Relaxed structures: Ag2BiAlS4

The amount of P in Ag2BiAlS4 was varied, by putting it in place of one S atom (site 1 of 3) in cells of 32 and 16 atoms. In each cell the atoms and the lattice relaxed.

Ag2BiAlS4 (Pmn21), relaxed in PBEsol (our DFT code):
{"group": "Pmn2_1", "cell": {"a": 8.774, "b": 6.655, "c": 6.347}, "sites": [["Ag", "4b", 0.2494, 0.1936, 0.5033], ["Al", "2a", 0, 0.3309, 0.0067], ["Bi", "2a", 0, 0.7048, 0.5288], ["S", "2a", 0, 0.3286, 0.6451], ["S", "2a", 0, 0.6552, 0.115], ["S", "4b", 0.2083, 0.1698, 0.1165]]}

Ag2BiAlS4 (Pmn21), relaxed in vdW-DF2 (VASP):
{"group": "Pmn2_1", "cell": {"a": 8.943, "b": 7.13, "c": 6.715}, "sites": [["Ag", "4b", 0.2489, 0.817, 0.0006], ["Al", "2a", 0, 0.3281, 0.0086], ["Bi", "2a", 0, 0.6843, 0.5202], ["S", "2a", 0, 0.3312, 0.6606], ["S", "2a", 0, 0.6343, 0.1184], ["S", "4b", 0.2079, 0.1744, 0.1131]]}

Ag2BiAlS4 (Pmn21), relaxed in r2SCAN+D4 (our DFT code):
{"group": "Pmn2_1", "cell": {"a": 8.945, "b": 6.627, "c": 6.317}, "sites": [["Ag", "4b", 0.2461, 0.1928, 0.5064], ["Al", "2a", 0, 0.3388, 0.0069], ["Bi", "2a", 0, 0.72, 0.5304], ["S", "2a", 0, 0.3435, 0.6446], ["S", "2a", 0, 0.6624, 0.1196], ["S", "4b", 0.2059, 0.1798, 0.1105]]}

Ag2BiAlS4 (Pmn21), relaxed in HSE06 (our DFT code):
{"group": "Pmn2_1", "cell": {"a": 8.884, "b": 6.824, "c": 6.399}, "sites": [["Ag", "4b", 0.25, 0.8145, 0.0049], ["Al", "2a", 0, 0.3335, 0.0081], ["Bi", "2a", 0, 0.6991, 0.5267], ["S", "2a", 0, 0.338, 0.6485], ["S", "2a", 0, 0.6488, 0.1208], ["S", "4b", 0.2082, 0.1789, 0.1107]]}

P substituting for S (site 1 of 3) in Ag2BiAlS4 (Pmn21), 6.25% P, spin-polarized, relaxed in r2SCAN (our DFT code):
32
Lattice="0 6.7019 6.3311 0 -6.7792 6.4142 8.9101 -0.0387 6.3726" pbc="T T T"
Ag 2.185 1.292 3.213
Bi 0 -2.038 3.5
S 2.629 -1.194 3.86
S 0 2.284 4.139
Ag 2.075 -1.299 6.348
Al 0 2.244 6.422
Al 0 -4.543 6.465
Ag 6.64 -1.392 6.473
Bi 4.498 1.939 6.485
S 1.852 -5.622 7.115
S 7.059 1.118 7.073
S 1.848 1.171 7.072
P 0 -2.319 7.176
S 0 4.378 7.19
S 4.353 -2.315 7.292
Al 4.472 4.434 9.55
Al 4.438 -2.307 9.591
Ag 2.216 1.169 9.57
Ag 6.725 1.254 9.585
Bi 0 -1.971 9.804
S 6.281 -1.232 10.233
S 4.467 -4.463 10.296
S 2.638 -1.251 10.332
S 4.443 2.277 10.255
S 6.272 5.489 10.29
S 0 2.151 10.489
Ag 6.835 -1.338 12.721
Ag 2.27 -1.43 12.846
Bi 4.412 1.9 12.857
S 7.062 1.132 13.444
S 4.557 -2.354 13.664
Ag 6.694 1.13 15.943

P substituting for S (site 1 of 3) in Ag2BiAlS4 (Pmn21), 6.25% P, spin-polarized, relaxed in PBEsol (our DFT code):
32
Lattice="0 6.7343 6.317 0 -6.7958 6.3827 8.6519 -0.0308 6.3498" pbc="T T T"
Ag 2.156 1.375 3.176
Bi 0 -2.18 3.627
S 2.52 -1.068 3.859
S 0 2.25 4.127
Ag 2.028 -1.363 6.295
Al 0 -4.652 6.438
Ag 6.525 -1.429 6.427
Al 0 2.233 6.416
Bi 4.35 2.071 6.49
S 1.824 1.082 7.045
S 1.84 -5.743 7.12
P 0 -2.416 7.06
S 6.812 1.022 7.087
S 0 4.343 7.236
S 4.26 -2.191 7.266
Ag 2.201 1.204 9.49
Ag 6.496 1.345 9.525
Al 4.329 4.534 9.522
Al 4.323 -2.231 9.555
Bi 0 -2.046 9.675
S 4.348 -4.397 10.238
S 6.132 -1.099 10.208
S 4.304 2.368 10.205
S 2.538 -1.159 10.334
S 6.114 5.606 10.301
S 0 1.993 10.452
Ag 6.624 -1.394 12.645
Ag 2.127 -1.46 12.776
Bi 4.302 2.041 12.84
S 6.828 1.051 13.395
S 4.392 -2.221 13.615
Ag 6.451 1.173 15.84

P substituting for S (site 1 of 3) in Ag2BiAlS4 (Pmn21), 6.25% P, spin-polarized, relaxed in vdW-DF2 (VASP):
32
Lattice="0 7.1535 6.7007 0 -7.1903 6.7402 8.903 -0.0184 6.7205" pbc="T T T"
Ag 2.224 1.3 3.36
Bi 0 -2.339 3.535
S 2.589 -1.253 4.116
S 0 2.347 4.446
Ag 6.646 -1.372 6.743
Ag 2.035 -1.34 6.724
Al 0 -4.864 6.806
Al 0 2.343 6.764
Bi 4.469 2.281 6.816
S 1.873 -5.976 7.491
S 1.864 1.241 7.47
S 7.03 1.196 7.472
S 0 4.525 7.517
P 0 -2.616 7.582
S 4.37 -2.369 7.789
Al 4.451 -2.363 10.13
Ag 2.248 1.272 10.069
Ag 6.679 1.282 10.08
Al 4.452 4.809 10.11
Bi 0 -2.281 10.302
S 6.314 -1.271 10.836
S 4.45 2.62 10.838
S 6.27 5.925 10.841
S 4.453 -4.552 10.858
S 2.633 -1.247 10.861
S 0 2.285 11.158
Ag 6.868 -1.358 13.445
Ag 2.257 -1.39 13.463
Bi 4.434 2.263 13.537
S 7.039 1.223 14.19
S 4.533 -2.387 14.51
Ag 6.655 1.254 16.789

P substituting for S (site 1 of 3) in Ag2BiAlS4 (Pmn21), 6.25% P, spin-polarized, relaxed in r2SCAN+D4 (our DFT code):
32
Lattice="0 6.5932 6.2689 0 -6.6903 6.3734 8.9355 -0.0485 6.3211" pbc="T T T"
Ag 2.174 1.283 3.187
Bi 0 -1.947 3.502
S 2.647 -1.192 3.822
S 0 2.266 4.093
Ag 2.098 -1.303 6.297
Al 0 -4.467 6.421
Ag 6.648 -1.41 6.439
Bi 4.515 1.839 6.43
Al 0 2.22 6.37
S 7.086 1.098 7.005
S 1.852 1.16 7.007
S 1.85 -5.543 7.058
P 0 -2.252 7.127
S 0 4.345 7.138
S 4.362 -2.315 7.221
Al 4.446 -2.308 9.513
Ag 2.204 1.148 9.497
Ag 6.762 1.234 9.509
Al 4.49 4.334 9.461
Bi 0 -1.898 9.742
S 6.289 -1.241 10.143
S 4.477 -4.457 10.213
S 4.458 2.185 10.161
S 6.288 5.381 10.202
S 2.648 -1.261 10.254
S 0 2.129 10.389
Ag 6.838 -1.351 12.618
Ag 2.287 -1.459 12.76
Bi 4.421 1.79 12.751
S 7.083 1.111 13.328
S 4.573 -2.363 13.542
Ag 6.731 1.1 15.818

P substituting for S (site 1 of 3) in Ag2BiAlS4 (Pmn21), 6.25% P, spin-polarized, relaxed in HSE06 (our DFT code):
32
Lattice="0 6.8501 6.3774 0 -6.8729 6.4016 8.8692 -0.0114 6.3895" pbc="T T T"
Ag 2.201 1.281 3.227
Bi 0 -2.13 3.449
S 2.595 -1.228 3.864
S 0 2.308 4.161
Ag 2.075 -1.232 6.374
Al 0 2.29 6.449
Al 0 -4.613 6.452
Ag 6.623 -1.334 6.459
Bi 4.47 2.079 6.535
S 1.859 -5.678 7.101
S 1.853 1.229 7.1
S 7.01 1.184 7.089
P 0 -2.376 7.172
S 0 4.434 7.204
S 4.336 -2.313 7.318
Al 4.419 -2.3 9.62
Ag 2.232 1.223 9.614
Ag 6.668 1.269 9.616
Al 4.45 4.561 9.608
Bi 0 -2.069 9.817
S 4.438 -4.457 10.338
S 2.604 -1.236 10.322
S 6.275 -1.239 10.253
S 4.431 2.405 10.326
S 6.265 5.625 10.31
S 0 2.233 10.523
Ag 2.246 -1.346 12.849
Ag 6.795 -1.244 12.764
Bi 4.399 2.068 12.924
S 7.016 1.218 13.49
S 4.533 -2.325 13.708
Ag 6.637 1.212 16.003

P substituting for S (site 1 of 3) in Ag2BiAlS4 (Pmn21), 12.5% P, relaxed in r2SCAN (our DFT code):
16
Lattice="0 0.003 -6.5662 0 -7.2938 0.004 -8.0812 0 0" pbc="T T T"
Al 0 -5.046 -6.487
Bi -4.041 -4.706 -6.496
Ag -6.312 -1.423 -6.531
Ag -1.769 -1.423 -6.531
S -6.239 -6.186 -5.838
S -1.842 -6.186 -5.838
P 0 -2.833 -5.702
S -4.041 -2.146 -5.54
Ag -5.98 -5.965 -3.338
Ag -2.101 -5.965 -3.338
Al -4.041 -2.237 -3.265
Bi 0 -2.533 -3.059
S -4.041 -4.416 -2.61
S -5.8 -1.091 -2.483
S -2.282 -1.091 -2.483
S 0 -5.07 -2.196

P substituting for S (site 1 of 3) in Ag2BiAlS4 (Pmn21), 12.5% P, relaxed in PBEsol (our DFT code):
16
Lattice="0 -0.0102 -6.506 0 -7.2036 -0.0106 -7.9788 0 0" pbc="T T T"
Al 0 -5.012 -6.423
Bi -3.989 -4.665 -6.423
S -6.147 -6.174 -5.772
S -1.832 -6.174 -5.772
P 0 -2.798 -5.661
S -3.989 -2.098 -5.511
Ag -5.907 -5.857 -3.33
Ag -2.072 -5.857 -3.33
Al -3.989 -2.206 -3.237
Bi 0 -2.513 -3.015
S -3.989 -4.392 -2.597
S -5.74 -1.037 -2.456
S -2.239 -1.037 -2.456
S 0 -5.059 -2.192
Ag -6.215 -1.42 -0.003
Ag -1.764 -1.42 -0.003

P substituting for S (site 1 of 3) in Ag2BiAlS4 (Pmn21), 12.5% P, relaxed in vdW-DF2 (VASP):
16
Lattice="0 0.024 -6.8367 0 -7.4458 0.0274 -8.436 0 0" pbc="T T T"
Al 0 -5.076 -6.75
Bi -4.218 -4.821 -6.79
Ag -6.536 -1.429 -6.792
Ag -1.9 -1.429 -6.792
S -6.562 -6.219 -6.068
S -1.874 -6.219 -6.068
P 0 -2.831 -5.942
S -4.218 -2.254 -5.701
Ag -6.292 -6.107 -3.459
Ag -2.144 -6.107 -3.459
Al -4.218 -2.319 -3.37
Bi 0 -2.539 -3.212
S -4.218 -4.521 -2.696
S -6.011 -1.163 -2.585
S -2.425 -1.163 -2.585
S 0 -5.107 -2.235

P substituting for S (site 1 of 3) in Ag2BiAlS4 (Pmn21), 12.5% P, relaxed in r2SCAN+D4 (our DFT code):
16
Lattice="0 0.0001 -6.5309 0 -7.3414 0.0007 -7.9264 0 0" pbc="T T T"
Al 0 -5.119 -6.46
Bi -3.963 -4.704 -6.451
Ag -6.242 -1.431 -6.498
Ag -1.684 -1.431 -6.498
S -6.091 -6.262 -5.818
S -1.836 -6.262 -5.818
P 0 -2.915 -5.654
S -3.963 -2.12 -5.519
Ag -5.822 -6.004 -3.334
Ag -2.105 -6.004 -3.334
Al -3.963 -2.214 -3.253
Bi 0 -2.59 -3.015
S -3.963 -4.39 -2.59
S -5.716 -1.069 -2.472
S -2.211 -1.069 -2.472
S 0 -5.145 -2.188
